Computed properties of Sn2Hg3Zn3S8 (P3m1)

This crystal was built from Cd2Hg3Zn3S8 (P3m1; itself made from ZnS by substitution) by replacing Cd by Sn.

The geometry is from PBE (VASP, 450 eV cutoff) under symmetry constraints. Values from the machine-learned potential PET-OMAD-S follow a separate relaxation.

Computing times, on virtual CPUs of a shared server
Method | k-points | One run
PBE (VASP) | 7×7×1 | 9 min on 1 CPU
PET-OMAD-S | n/a | under 1 s on 1 CPU
One run is the wall time to compute the 16-atom cell from scratch, at fixed geometry with those k-points, plus any analysis of its bands, orbitals and charges, which differs between methods.

A machine-learned potential finds that this structure, once disturbed, distorts and gains at least 39 meV per atom. The formation energy's elemental references include the S8 molecule.

The crystal is trigonal (P3m1). Its primitive cell in fractional coordinates:
a, b, c = 4.031, 4.031, 29.247 Å; α, β, γ = 90°, 90°, 120°
S 0.3333 0.6667 0.1081
S 0.6667 0.3333 0.2123
S 0.3333 0.6667 0.3364
S 0.6667 0.3333 0.4406
S 0.3333 0.6667 0.5986
S 0.6667 0.3333 0.7034
S 0.3333 0.6667 0.8597
S 0.6667 0.3333 0.9838
Zn 0.6667 0.3333 0.13
Zn 0.6667 0.3333 0.3579
Zn 0.6667 0.3333 0.6195
Sn 0.3333 0.6667 0.4895
Sn 0.3333 0.6667 0.7515
Hg 0.3333 0.6667 0.0182
Hg 0.3333 0.6667 0.2464
Hg 0.6667 0.3333 0.8941

Zn has 4 S at 2.41 to 2.45 Å; Sn has 4 S at 2.72 to 3.19 Å; Hg has 4 S at 2.53 to 2.63 Å.

Method | Formation energy (eV/atom) | Volume per atom (Å³)
PBE | −0.342 | 25.72
PET-OMAD-S | −0.382 | 24.14

It has no band gap in PBE.

At 0 K, PET-OMAD-S finds it unstable, with imaginary vibration at the zone centre (down to 29i cm⁻¹).